Crystal record: Zr4S4Se3Te (P3m1)

Zr4S4Se3Te was derived from Hf4S4Se3Te (P3m1; itself made from HfSe2 by substitution) by replacing Hf by Zr.

We optimised the atoms and lattice with plane-wave r2SCAN+D3(BJ) in VASP, keeping the symmetry. For comparison we relaxed it with rev-vdW-DF2 (Quantum ESPRESSO).

Computing times, on virtual CPUs of a shared Intel Xeon server
Method | k-points | One run
r2SCAN+D3(BJ) (VASP) | 9×9×1 | not given
rev-vdW-DF2 (Quantum ESPRESSO) | 9×9×1 | 4.9 min on 8 CPUs
mBEEF (VASP) | 9×9×1 | not given
r2SCAN+rVV10 (VASP) | 9×9×1 | not given
HSE06+D3(BJ) (VASP) | 5×5×1 | not given
One run is the wall time to compute the 12-atom cell from scratch, at fixed geometry with those k-points, plus any analysis of its bands, orbitals and charges, which differs between methods.

The formation energy's elemental references include the S8 molecule. The density of states is a broadened average over interpolated bands, and can be 20% or more from the value at the Fermi level itself.

The crystal is trigonal (P3m1). Its primitive cell in fractional coordinates:
a, b, c = 3.745, 3.745, 24.4 Å; α, β, γ = 90°, 90°, 120°
S 0.6667 0.3333 0.3042
S 0 0 0.6973
S 0 0 0.9344
S 0.6667 0.3333 0.8127
Se 0 0 0.1815
Se 0.6667 0.3333 0.0569
Se 0.6667 0.3333 0.5747
Te 0 0 0.4331
Zr 0.3333 0.6667 0.9909
Zr 0.3333 0.6667 0.2474
Zr 0.3333 0.6667 0.5118
Zr 0.3333 0.6667 0.7551

Property | r2SCAN+D3(BJ) | rev-vdW-DF2
Formation energy (eV/atom) | −1.648 | −1.478
Volume per atom (Å³) | 24.69 | 24.37
Density of states within 0.4 eV of E_F (states/eV per atom) | 0.22 | 0.22

It has no band gap in r2SCAN+D3(BJ), and the states at the Fermi level are mainly Zr d. Local-orbital LDA in the program SIESTA disagrees on the volume per atom, giving 22.56 Å³.